Relaxed structures: W3MoTe8

One point defect at a time was put into W3MoTe8: W vacancy (site 1 of 3); W vacancy (site 2 of 3); Mo-on-W antisite (site 2 of 3). The perfect cell has 24 atoms. Its lattice was held, and the atoms relaxed.

W3MoTe8 (Pmm2), relaxed in rev-vdW-DF2 (VASP):
{"group": "Pmm2", "cell": {"a": 3.536, "b": 14.099, "c": 6.125}, "sites": [["Mo", "1a", 0, 0, 0.8326], ["Te", "2g", 0, 0.1289, 0.1661], ["Te", "2g", 0, 0.3707, 0.8334], ["Te", "2h", 0.5, 0.129, 0.6671], ["Te", "2h", 0.5, 0.3707, 0.3334], ["W", "1b", 0, 0.5, 0.1667], ["W", "1c", 0.5, 0, 0.3341], ["W", "1d", 0.5, 0.5, 0.6667]]}

A neutral W vacancy (site 1 of 3) in W3MoTe8 (Pmm2), 24-atom cell, relaxed in rev-vdW-DF2 (VASP):
{"group": "Amm2", "cell": {"a": 14.099, "b": 7.071, "c": 12.25}, "sites": [["Mo", "4d", 0, 0.2403, 0.8376], ["Te", "4c", 0.1244, 0, 0.4229], ["Te", "4c", 0.134, 0, 0.9149], ["Te", "4c", 0.3705, 0, 0.5834], ["Te", "4c", 0.3705, 0, 0.0833], ["Te", "8f", 0.1246, 0.2474, 0.6648], ["Te", "8f", 0.3706, 0.2497, 0.3332], ["W", "2a", 0, 0, 0.0741], ["W", "2b", 0.5, 0, 0.4169], ["W", "2b", 0.5, 0, 0.9165], ["W", "4e", 0.5, 0.2499, 0.6665]]}

A neutral W vacancy (site 2 of 3) in W3MoTe8 (Pmm2), 24-atom cell, relaxed in rev-vdW-DF2 (VASP):
{"group": "Amm2", "cell": {"a": 14.099, "b": 7.071, "c": 12.25}, "sites": [["Mo", "2a", 0, 0, 0.0837], ["Mo", "2a", 0, 0, 0.583], ["Te", "4c", 0.1286, 0, 0.9165], ["Te", "4c", 0.1298, 0, 0.417], ["Te", "4c", 0.354, 0, 0.0834], ["Te", "4c", 0.3801, 0, 0.5845], ["Te", "8f", 0.1288, 0.2493, 0.6666], ["Te", "8f", 0.38, 0.2483, 0.8328], ["W", "2b", 0.5, 0, 0.9384], ["W", "4d", 0, 0.2487, 0.3332], ["W", "4e", 0.5, 0.2174, 0.1559]]}

A neutral Mo-on-W antisite (site 2 of 3) in W3MoTe8 (Pmm2), 24-atom cell, relaxed in rev-vdW-DF2 (VASP):
{"group": "Amm2", "cell": {"a": 14.099, "b": 7.071, "c": 12.25}, "sites": [["Mo", "2a", 0, 0, 0.0837], ["Mo", "2a", 0, 0, 0.5837], ["Mo", "2b", 0.5, 0, 0.4167], ["Te", "4c", 0.1289, 0, 0.417], ["Te", "4c", 0.1289, 0, 0.917], ["Te", "4c", 0.3708, 0, 0.583], ["Te", "4c", 0.3711, 0, 0.0833], ["Te", "8f", 0.1291, 0.25, 0.6664], ["Te", "8f", 0.3708, 0.2496, 0.3334], ["W", "2b", 0.5, 0, 0.9162], ["W", "4d", 0, 0.25, 0.833], ["W", "4e", 0.5, 0.2493, 0.6669]]}
